Relaxed structures: KCuS

One point defect at a time was put into KCuS: K vacancy; Cu vacancy; S-on-Cu antisite. The perfect cell has 24 atoms. Its lattice was held, and the atoms relaxed.

KCuS (P63/mmc), relaxed in r2SCAN+D4:
{"group": "P6_3/mmc", "cell": {"a": 3.949, "c": 9.405}, "sites": [["Cu", "2c", "1/3", "2/3", 0.25], ["K", "2a", 0, 0, 0], ["S", "2d", "1/3", "2/3", 0.75]]}

A neutral K vacancy in KCuS (P63/mmc), 24-atom cell, spin-polarized, relaxed in r2SCAN:
{"group": "P-3m1", "cell": {"a": 7.918, "c": 9.491}, "sites": [["Cu", "2d", "1/3", "2/3", 0.7461], ["Cu", "6i", 0.1642, 0.3284, 0.247], ["K", "1b", 0, 0, 0.5], ["K", "3e", 0, 0.5, 0], ["K", "3f", 0, 0.5, 0.5], ["S", "2d", "1/3", "2/3", 0.2469], ["S", "6i", 0.1673, 0.3347, 0.7454]]}

A neutral K vacancy in KCuS (P63/mmc), 24-atom cell, spin-polarized, relaxed in PBEsol:
{"group": "P-3m1", "cell": {"a": 7.835, "c": 9.47}, "sites": [["Cu", "2d", "1/3", "2/3", 0.7459], ["Cu", "6i", 0.1646, 0.3293, 0.2476], ["K", "1b", 0, 0, 0.5], ["K", "3e", 0, 0.5, 0], ["K", "3f", 0, 0.5, 0.5], ["S", "2d", "1/3", "2/3", 0.2469], ["S", "6i", 0.1672, 0.3344, 0.7453]]}

A neutral K vacancy in KCuS (P63/mmc), 24-atom cell, spin-polarized, relaxed in r2SCAN+D4:
{"group": "P-3m1", "cell": {"a": 7.898, "c": 9.405}, "sites": [["Cu", "2d", "1/3", "2/3", 0.7466], ["Cu", "6i", 0.1642, 0.3283, 0.2464], ["K", "1b", 0, 0, 0.5], ["K", "3e", 0, 0.5, 0], ["K", "3f", 0, 0.5, 0.5], ["S", "2d", "1/3", "2/3", 0.247], ["S", "6i", 0.1673, 0.3345, 0.746]]}

A neutral Cu vacancy in KCuS (P63/mmc), 24-atom cell, spin-polarized, relaxed in r2SCAN:
{"group": "P-6m2", "cell": {"a": 7.918, "c": 9.491}, "sites": [["Cu", "1f", "2/3", "1/3", 0.5], ["Cu", "3j", 0.0047, 0.5024, 0], ["Cu", "3k", 0.1669, 0.3338, 0.5], ["K", "2h", "1/3", "2/3", 0.249], ["K", "6n", 0.3215, 0.1608, 0.2397], ["S", "1b", 0, 0, 0.5], ["S", "1e", "2/3", "1/3", 0], ["S", "3j", 0.171, 0.3419, 0], ["S", "3k", 0.5004, 0.0009, 0.5]]}

A neutral Cu vacancy in KCuS (P63/mmc), 24-atom cell, spin-polarized, relaxed in PBEsol:
{"group": "P-6m2", "cell": {"a": 7.835, "c": 9.47}, "sites": [["Cu", "1f", "2/3", "1/3", 0.5], ["Cu", "3j", 0.0042, 0.5021, 0], ["Cu", "3k", 0.1669, 0.3337, 0.5], ["K", "2h", "1/3", "2/3", 0.2485], ["K", "6n", 0.3219, 0.161, 0.24], ["S", "1b", 0, 0, 0.5], ["S", "1e", "2/3", "1/3", 0], ["S", "3j", 0.1702, 0.3404, 0], ["S", "3k", 0.5004, 0.0008, 0.5]]}

A neutral Cu vacancy in KCuS (P63/mmc), 24-atom cell, spin-polarized, relaxed in r2SCAN+D4:
{"group": "P-6m2", "cell": {"a": 7.898, "c": 9.405}, "sites": [["Cu", "1d", "1/3", "2/3", 0.5], ["Cu", "3j", 0.1644, 0.3288, 0], ["Cu", "3k", 0.3329, 0.1664, 0.5], ["K", "2g", 0, 0, 0.2491], ["K", "6n", 0.506, 0.0121, 0.24], ["S", "1c", "1/3", "2/3", 0], ["S", "1f", "2/3", "1/3", 0.5], ["S", "3j", 0.3254, 0.1627, 0], ["S", "3k", 0.1671, 0.3343, 0.5]]}

A neutral S-on-Cu antisite in KCuS (P63/mmc), 24-atom cell, relaxed in r2SCAN:
24
Lattice="7.9184 0 0 -3.9592 6.8575 0 0 0 9.4906" pbc="T T T"
K 0.033 0.048 0.025
K -1.926 3.441 0.025
K 1.855 3.362 0.081
S 5.647 0.98 2.37
S 2.223 1.127 2.37
S -0.477 2.015 2.37
Cu 3.952 2.426 2.37
S 4.088 4.651 2.37
S 0.103 4.798 2.37
Cu 2.093 5.646 2.37
Cu -1.864 5.786 2.37
K 0.033 0.048 4.716
K -1.926 3.441 4.716
K 1.855 3.362 4.66
K 3.95 0 4.835
Cu 5.938 1.147 7.116
Cu 1.974 1.153 7.116
S -0.008 2.286 7.116
S 3.953 2.296 7.116
Cu 0.002 4.569 7.116
Cu 3.942 4.567 7.116
S -1.992 5.712 7.116
S 1.981 5.712 7.116
K 3.95 0 9.396

A neutral S-on-Cu antisite in KCuS (P63/mmc), 24-atom cell, relaxed in PBEsol:
24
Lattice="7.8349 0 0 -3.9174 6.7852 0 0 0 9.4701" pbc="T T T"
K 0.027 0.048 0.02
K -1.908 3.399 0.02
K 1.847 3.333 0.067
S 5.588 0.969 2.365
S 2.178 1.12 2.365
S -0.436 2.015 2.365
Cu 3.912 2.397 2.365
S 4.043 4.601 2.365
S 0.096 4.726 2.365
Cu 2.069 5.59 2.365
Cu -1.851 5.721 2.365
K 0.027 0.048 4.711
K 1.847 3.333 4.664
K -1.908 3.399 4.711
K -0.01 6.784 4.823
Cu 1.953 1.139 7.1
Cu 5.874 1.134 7.1
S -0.007 2.263 7.1
S 3.912 2.271 7.1
Cu -0.001 4.522 7.1
Cu 3.902 4.52 7.1
S -1.971 5.652 7.1
S 1.959 5.653 7.1
K -0.01 6.784 9.378

A neutral S-on-Cu antisite in KCuS (P63/mmc), 24-atom cell, relaxed in r2SCAN+D4:
24
Lattice="7.8981 0 0 -3.949 6.8399 0 0 0 9.4046" pbc="T T T"
K 0.033 0.047 0.022
K -1.921 3.432 0.022
K 1.851 3.354 0.078
S 5.638 0.98 2.349
S 2.216 1.123 2.349
S -0.468 2.015 2.349
Cu 3.944 2.418 2.349
S 4.074 4.637 2.349
S 0.101 4.785 2.349
Cu 2.087 5.635 2.349
Cu -1.865 5.768 2.349
K 1.851 3.354 4.62
K 0.033 0.047 4.676
K -1.921 3.432 4.676
K 3.939 0 4.792
Cu 5.922 1.144 7.051
Cu 1.969 1.151 7.051
S -0.009 2.28 7.051
S 3.942 2.29 7.051
Cu 0.002 4.558 7.051
Cu 3.932 4.555 7.051
S -1.988 5.697 7.051
S 1.976 5.697 7.051
K 3.939 0 9.311
